Relaxed structures: NiTeSe

Films of NiTeSe with (11-20) faces were cut to different thicknesses. Each has the bulk's composition, and bare surfaces. The in-plane lattice was held at the bulk's, and all atoms relaxed.

The (11-20) surface of NiTeSe (P3m1), 5.5 Å film, relaxed in PBEsol (VASP):
9
Lattice="4.9049 0 0 0 6.4 0 0 0 16.6964" pbc="T T F"
Te 3.833 1.135 6.472
Se 1.016 5.302 6.477
Ni 0.107 3.245 6.921
Se 1.446 1.983 8.348
Te 3.317 4.323 8.348
Ni 0.04 6.329 8.348
Ni 0.107 3.245 9.775
Te 3.833 1.135 10.225
Se 1.016 5.302 10.219

The (11-20) surface of NiTeSe (P3m1), 9.2 Å film, relaxed in PBEsol (VASP):
15
Lattice="4.9049 0 0 0 6.4 0 0 0 20.3928" pbc="T T F"
Te 3.917 1.123 6.414
Se 1.049 5.332 6.523
Ni 0.146 3.257 6.819
Te 3.477 4.291 8.347
Se 1.276 2.062 8.43
Ni 0.034 6.373 8.391
Te 3.584 1.073 10.196
Ni 0.009 3.18 10.196
Se 1.133 5.27 10.196
Se 1.276 2.062 11.963
Te 3.477 4.291 12.046
Ni 0.034 6.373 12.002
Ni 0.146 3.257 13.574
Se 1.049 5.332 13.87
Te 3.917 1.123 13.979
